Magnetic moments of Sr2ScCoO5 (Ima2)

The starting structure is that of Sr2ScGaO5 (Ima2), with Ga replaced by Co.

VASP relaxed the atoms and the lattice in PBE+U, with PBE PAW potentials (O, Sc_sv, Co, Sr_sv), a 520 eV cutoff, Gaussian smearing of 0.05 eV, U = 3.32 eV on Co d and 4×4×4 k-points along the computed cell's own vectors. r2SCAN was run once at that geometry, with no U, from the same starting spins. The spins are collinear and spin–orbit coupling is left out, so no moment has an orbital part. An atom's moment is the part within a sphere round it, so the atoms' moments needn't add up to the cell's. In a test, such moments on V to Ni lay typically 0.2 to 0.4 μB from measured ordered moments. In a test, a search of spin orders like the one below ended with antiparallel spins for three in four known antiferromagnets, and with parallel ones for seven in eight ferromagnets.

Computing times, on virtual CPUs of a shared Intel Xeon server
Method | k-points | Work | Runs | Total CPU time
PBE+U (VASP) | 4×4×4 | 1 cell of 18 atoms, relaxed | 11 | 3.7 h
r2SCAN (VASP) | 4×4×4 | 1 cell of 18 atoms, fixed geometry | 1 | 42 min
A total includes any relaxation, mostly from another method's geometry, and further runs for band edges, spin states, other properties or references, whose cells and meshes can differ.

The PBE+U formation energy is against the pure elements, each relaxed by the same method but with no U on Co. It includes the fitted corrections of Wang et al. (2021) that the Materials Project uses: −0.687 eV for each O and −1.638 eV for each Co. In a test on known compounds, such values lay typically 0.05 eV per atom from measured enthalpies, and over 0.18 in one case of ten. It doesn't show whether the crystal is stable against other compounds.

The crystal is orthorhombic (Ima2). Its 18-atom cell in JSON:
{"lattice_angstrom": [[0.0, 0.0, 5.7759], [0.0, 5.9125, 0.0], [-7.6606, 2.9563, 2.888]], "species": ["O", "O", "O", "O", "O", "O", "O", "O", "O", "O", "Sc", "Sc", "Co", "Co", "Sr", "Sr", "Sr", "Sr"], "fractional": [[0.2648, 0.7654, 0.9747], [0.2395, 0.2346, 0.0253], [0.7395, 0.2401, 0.0253], [0.7648, 0.7599, 0.9747], [0.3419, 0.4215, 0.2856], [0.6275, 0.5785, 0.7144], [0.1275, 0.2071, 0.7144], [0.8419, 0.7929, 0.2856], [0.5956, 0.0862, 0.5], [0.0956, 0.9138, 0.5], [0.5002, 0.5, 0.0], [0.0002, 0.0, 0.0], [0.7771, 0.8097, 0.5], [0.2771, 0.1903, 0.5], [0.8909, 0.3973, 0.2271], [0.118, 0.6027, 0.7729], [0.618, 0.1244, 0.7729], [0.3909, 0.8756, 0.2271]]}

Spin moments in μB, in the same order of atoms:
PBE+U: 0.00 0.00 0.00 0.00 −0.22 0.22 −0.22 0.22 0.00 0.00 0.00 0.00 2.92 −2.92 0.00 0.00 0.00 0.00
r2SCAN: 0.00 0.00 0.00 0.00 −0.25 0.25 −0.25 0.25 0.00 0.00 0.00 0.00 2.86 −2.86 0.00 0.00 0.00 0.00

Property | Method and value
Net spin moment of the 18-atom cell | PBE+U gives 0.00 μB, r2SCAN gives 0.00 μB
Formation energy | PBE+U gives −2.919 eV/atom
Volume | PBE+U gives 14.53 Å³ per atom

In PBE+U the state given has antiparallel spins that cancel, and a gap at the computed k-points. Its spins started with sizes of 4 μB on Co. The crystal was first relaxed from a start with parallel spins, and one other pattern of signs was then tried at that geometry. That lay 60 meV per atom of Co below the first state, so it was relaxed in its turn and is the one given. The first had parallel spins, with a net moment of 8.00 μB for this cell. An order that wasn't tried may lie lower. The same was done from low starting moments on Co, which ended 63 meV per atom higher, with up to 2.0 μB on Co. The relaxation kept the symmetry of the atoms and their starting spins. Any distortions of under 0.02 Å were then averaged out.